Relaxed structures: CeScSi

In CeScSi, every Ce atom was replaced by Y, Pr, Nd or Lu. Each began in the structure of CeScSi, and the atoms and the lattice relaxed within its symmetry.

PrScSi (I4/mmm), spin-polarized, relaxed in PBEsol (VASP) (doubtful):
{"group": "I4/mmm", "cell": {"a": 4.193, "c": 15.678}, "sites": [["Pr", "4e", 0, 0, 0.1805], ["Sc", "4c", 0, 0.5, 0], ["Si", "4e", 0, 0, 0.3779]]}

NdScSi (I4/mmm), spin-polarized, relaxed in PBEsol (our DFT code) (doubtful):
{"group": "I4/mmm", "cell": {"a": 4.212, "c": 15.709}, "sites": [["Nd", "4e", 0, 0, 0.1796], ["Sc", "4c", 0, 0.5, 0], ["Si", "4e", 0, 0, 0.3787]]}

NdScSi (I4/mmm), spin-polarized, relaxed in r2SCAN (our DFT code):
{"group": "I4/mmm", "cell": {"a": 4.298, "c": 16.051}, "sites": [["Nd", "4e", 0, 0, 0.1765], ["Sc", "4c", 0, 0.5, 0], ["Si", "4e", 0, 0, 0.3807]]}
